Relaxed structures: Zr3FeAl3Si2

Films of Zr3FeAl3Si2 with (10-10) faces were cut to different thicknesses. Each has the bulk's composition, and bare surfaces. Indices refer to the conventional cell of the ordered crystal (P-62m). The in-plane lattice was held at the bulk's, and all atoms relaxed.

Zr3FeAl3Si2 (P-62m), relaxed in PBEsol:
{"group": "P-62m", "cell": {"a": 6.568, "c": 3.895}, "sites": [["Al", "3g", 0, 0.764, 0.5], ["Fe", "1a", 0, 0, 0], ["Si", "2d", "1/3", "2/3", 0.5], ["Zr", "3f", 0, 0.3996, 0]]}

Zr3FeAl3Si2 (P-62m), relaxed in r2SCAN+rVV10:
{"group": "P-62m", "cell": {"a": 6.584, "c": 3.922}, "sites": [["Al", "3g", 0, 0.7642, 0.5], ["Fe", "1a", 0, 0, 0], ["Si", "2d", "1/3", "2/3", 0.5], ["Zr", "3f", 0, 0.3981, 0]]}

The (10-10) surface of Zr3FeAl3Si2 (P-62m), 5.7 Å film, relaxed in r2SCAN:
9
Lattice="3.9298 0 0 0 6.5964 0 0 0 17.5451" pbc="T T F"
Zr 0 1.973 6.622
Si 1.965 0.059 6.827
Al 1.965 4.087 7.435
Al 1.965 1.691 8.773
Fe 0 3.215 8.773
Zr 0 5.942 8.773
Al 1.965 4.087 10.11
Si 1.965 0.059 10.718
Zr 0 1.973 10.923

The (10-10) surface of Zr3FeAl3Si2 (P-62m), 5.7 Å film, relaxed in PBEsol:
9
Lattice="3.895 0 0 0 6.5677 0 0 0 17.5451" pbc="T T F"
Zr 0 1.96 6.631
Si 1.947 0.059 6.833
Al 1.947 4.074 7.434
Al 1.947 1.678 8.773
Fe 0 3.194 8.773
Zr 0 5.928 8.773
Al 1.947 4.074 10.111
Si 1.947 0.059 10.712
Zr 0 1.96 10.914

The (10-10) surface of Zr3FeAl3Si2 (P-62m), 5.7 Å film, relaxed in r2SCAN+rVV10:
9
Lattice="3.9222 0 0 0 6.5839 0 0 0 17.5451" pbc="T T F"
Zr 0 1.971 6.62
Si 1.961 0.057 6.826
Al 1.961 4.08 7.435
Al 1.961 1.687 8.773
Fe 0 3.207 8.773
Zr 0 5.932 8.773
Al 1.961 4.08 10.11
Si 1.961 0.057 10.719
Zr 0 1.971 10.925

The (10-10) surface of Zr3FeAl3Si2 (P-62m), 11.4 Å film, relaxed in r2SCAN:
18
Lattice="3.9298 0 0 0 6.5964 0 0 0 23.2329" pbc="T T F"
Zr 0 2.018 6.648
Si 1.965 0.093 6.826
Al 1.965 4.102 7.379
Zr 0 5.942 8.71
Al 1.965 1.715 8.781
Fe 0 3.251 8.796
Al 1.965 4.053 10.07
Si 1.965 6.568 10.661
Zr 0 1.942 11.065
Zr 0 5.24 12.168
Si 1.965 3.27 12.572
Al 1.965 0.755 13.163
Fe 0 6.549 14.437
Zr 0 2.644 14.523
Al 1.965 5.014 14.452
Al 1.965 0.803 15.854
Si 1.965 3.391 16.407
Zr 0 5.316 16.585

The (10-10) surface of Zr3FeAl3Si2 (P-62m), 11.4 Å film, relaxed in PBEsol:
18
Lattice="3.895 0 0 0 6.5677 0 0 0 23.2329" pbc="T T F"
Zr 0 1.99 6.669
Si 1.947 0.087 6.851
Al 1.947 4.087 7.389
Zr 0 5.926 8.73
Al 1.947 1.703 8.795
Fe 0 3.232 8.792
Al 1.947 4.044 10.077
Si 1.947 6.544 10.671
Zr 0 1.942 11.067
Zr 0 5.226 12.165
Si 1.947 3.261 12.562
Al 1.947 0.76 13.156
Al 1.947 4.987 14.438
Fe 0 6.516 14.441
Zr 0 2.642 14.503
Al 1.947 0.803 15.844
Si 1.947 3.371 16.382
Zr 0 5.274 16.564

The (10-10) surface of Zr3FeAl3Si2 (P-62m), 11.4 Å film, relaxed in r2SCAN+rVV10:
18
Lattice="3.9222 0 0 0 6.5839 0 0 0 23.2329" pbc="T T F"
Zr 0 2.017 6.651
Si 1.961 0.091 6.828
Al 1.961 4.095 7.382
Zr 0 5.933 8.714
Al 1.961 1.712 8.785
Fe 0 3.244 8.803
Al 1.961 4.045 10.073
Si 1.961 6.555 10.662
Zr 0 1.936 11.069
Zr 0 5.228 12.164
Si 1.961 3.263 12.57
Al 1.961 0.753 13.16
Al 1.961 5.003 14.448
Fe 0 6.536 14.43
Zr 0 2.641 14.519
Al 1.961 0.803 15.851
Si 1.961 3.383 16.405
Zr 0 5.309 16.582

The (10-10) surface of Zr3FeAl3Si2 (P-62m), 17.1 Å film, relaxed in r2SCAN:
27
Lattice="3.9298 0 0 0 6.5964 0 0 0 28.9208" pbc="T T F"
Zr 0 2.034 6.635
Si 1.965 0.11 6.819
Al 1.965 4.12 7.36
Zr 0 5.958 8.702
Al 1.965 1.735 8.767
Fe 0 3.271 8.78
Al 1.965 4.072 10.058
Si 1.965 6.581 10.65
Zr 0 1.968 11.039
Zr 0 5.243 12.177
Si 1.965 3.267 12.557
Al 1.965 0.741 13.114
Zr 0 2.587 14.46
Al 1.965 5.005 14.46
Fe 0 6.557 14.46
Al 1.965 0.741 15.807
Si 1.965 3.267 16.364
Zr 0 5.243 16.743
Zr 0 1.968 17.882
Si 1.965 6.581 18.271
Al 1.965 4.072 18.863
Fe 0 3.271 20.141
Al 1.965 1.735 20.154
Zr 0 5.958 20.219
Al 1.965 4.12 21.561
Si 1.965 0.11 22.102
Zr 0 2.034 22.285

The (10-10) surface of Zr3FeAl3Si2 (P-62m), 17.1 Å film, relaxed in PBEsol:
27
Lattice="3.895 0 0 0 6.5677 0 0 0 28.9208" pbc="T T F"
Zr 0 2.005 6.672
Si 1.947 0.101 6.855
Al 1.947 4.1 7.384
Zr 0 5.937 8.734
Al 1.947 1.718 8.797
Fe 0 3.246 8.797
Al 1.947 4.056 10.08
Si 1.947 6.552 10.669
Zr 0 1.957 11.065
Zr 0 5.223 12.177
Si 1.947 3.262 12.562
Al 1.947 0.748 13.118
Zr 0 2.604 14.46
Al 1.947 4.992 14.46
Fe 0 6.542 14.46
Al 1.947 0.748 15.803
Si 1.947 3.262 16.358
Zr 0 5.223 16.744
Zr 0 1.957 17.856
Si 1.947 6.552 18.252
Al 1.947 4.056 18.841
Al 1.947 1.718 20.124
Fe 0 3.246 20.124
Zr 0 5.937 20.187
Al 1.947 4.1 21.536
Si 1.947 0.101 22.066
Zr 0 2.005 22.249

The (10-10) surface of Zr3FeAl3Si2 (P-62m), 17.1 Å film, relaxed in r2SCAN+rVV10:
27
Lattice="3.9222 0 0 0 6.5839 0 0 0 28.9208" pbc="T T F"
Zr 0 2.031 6.645
Si 1.961 0.108 6.828
Al 1.961 4.113 7.37
Zr 0 5.948 8.713
Al 1.961 1.731 8.777
Fe 0 3.263 8.793
Al 1.961 4.064 10.067
Si 1.961 6.568 10.657
Zr 0 1.962 11.049
Zr 0 5.232 12.179
Si 1.961 3.262 12.56
Al 1.961 0.741 13.116
Zr 0 2.587 14.46
Al 1.961 4.996 14.46
Fe 0 6.547 14.46
Al 1.961 0.741 15.805
Si 1.961 3.262 16.361
Zr 0 5.232 16.742
Zr 0 1.962 17.872
Si 1.961 6.568 18.264
Al 1.961 4.064 18.854
Al 1.961 1.731 20.144
Fe 0 3.263 20.128
Zr 0 5.948 20.208
Al 1.961 4.113 21.551
Si 1.961 0.108 22.093
Zr 0 2.031 22.276

The (10-10) surface of Zr3FeAl3Si2 (P-62m), 22.8 Å film, relaxed in r2SCAN:
36
Lattice="3.9298 0 0 0 6.5964 0 0 0 34.6086" pbc="T T F"
Zr 0 2.044 6.627
Si 1.965 0.118 6.804
Al 1.965 4.128 7.352
Zr 0 5.966 8.689
Al 1.965 1.741 8.757
Fe 0 3.277 8.774
Al 1.965 4.078 10.048
Si 1.965 6.586 10.639
Zr 0 1.971 11.036
Zr 0 5.247 12.162
Si 1.965 3.277 12.55
Al 1.965 0.752 13.101
Al 1.965 5.017 14.445
Fe 0 6.576 14.428
Zr 0 2.597 14.458
Al 1.965 0.753 15.795
Si 1.965 3.274 16.356
Zr 0 5.265 16.707
Zr 0 1.966 17.901
Si 1.965 6.572 18.253
Al 1.965 4.052 18.814
Al 1.965 1.719 20.164
Fe 0 3.278 20.181
Zr 0 5.895 20.151
Al 1.965 4.05 21.508
Si 1.965 6.575 22.059
Zr 0 1.949 22.447
Zr 0 5.269 23.573
Si 1.965 3.288 23.97
Al 1.965 0.78 24.561
Fe 0 6.575 25.834
Zr 0 2.667 25.919
Al 1.965 5.039 25.852
Al 1.965 0.83 27.257
Si 1.965 3.416 27.805
Zr 0 5.342 27.982

The (10-10) surface of Zr3FeAl3Si2 (P-62m), 22.8 Å film, relaxed in PBEsol:
36
Lattice="3.895 0 0 0 6.5677 0 0 0 34.6086" pbc="T T F"
Zr 0 2.015 6.676
Si 1.947 0.109 6.853
Al 1.947 4.108 7.388
Zr 0 5.944 8.734
Al 1.947 1.723 8.799
Fe 0 3.251 8.801
Al 1.947 4.062 10.082
Si 1.947 6.557 10.671
Zr 0 1.962 11.071
Zr 0 5.227 12.178
Si 1.947 3.269 12.568
Al 1.947 0.756 13.119
Zr 0 2.606 14.467
Al 1.947 4.998 14.459
Fe 0 6.554 14.451
Al 1.947 0.755 15.804
Si 1.947 3.263 16.359
Zr 0 5.235 16.726
Zr 0 1.951 17.882
Si 1.947 6.547 18.249
Al 1.947 4.039 18.805
Al 1.947 1.715 20.149
Zr 0 5.89 20.142
Fe 0 3.27 20.158
Al 1.947 4.039 21.49
Si 1.947 6.553 22.041
Zr 0 1.943 22.43
Zr 0 5.246 23.538
Si 1.947 3.273 23.937
Al 1.947 0.778 24.526
Al 1.947 5.007 25.809
Fe 0 6.535 25.807
Zr 0 2.66 25.874
Al 1.947 0.824 27.221
Si 1.947 3.393 27.755
Zr 0 5.299 27.933

The (10-10) surface of Zr3FeAl3Si2 (P-62m), 22.8 Å film, relaxed in r2SCAN+rVV10:
36
Lattice="3.9222 0 0 0 6.5839 0 0 0 34.6086" pbc="T T F"
Zr 0 2.042 6.641
Si 1.961 0.116 6.818
Al 1.961 4.121 7.367
Zr 0 5.956 8.706
Al 1.961 1.736 8.772
Fe 0 3.269 8.792
Al 1.961 4.07 10.062
Si 1.961 6.573 10.651
Zr 0 1.965 11.05
Zr 0 5.236 12.168
Si 1.961 3.271 12.558
Al 1.961 0.751 13.108
Fe 0 6.564 14.434
Zr 0 2.596 14.463
Al 1.961 5.007 14.45
Al 1.961 0.753 15.798
Si 1.961 3.268 16.358
Zr 0 5.254 16.712
Zr 0 1.962 17.897
Si 1.961 6.56 18.251
Al 1.961 4.045 18.811
Zr 0 5.888 20.146
Al 1.961 1.715 20.158
Fe 0 3.272 20.175
Al 1.961 4.043 21.501
Si 1.961 6.563 22.05
Zr 0 1.944 22.44
Zr 0 5.257 23.558
Si 1.961 3.281 23.958
Al 1.961 0.778 24.547
Al 1.961 5.028 25.837
Fe 0 6.561 25.817
Zr 0 2.664 25.903
Al 1.961 0.829 27.242
Si 1.961 3.408 27.791
Zr 0 5.334 27.968
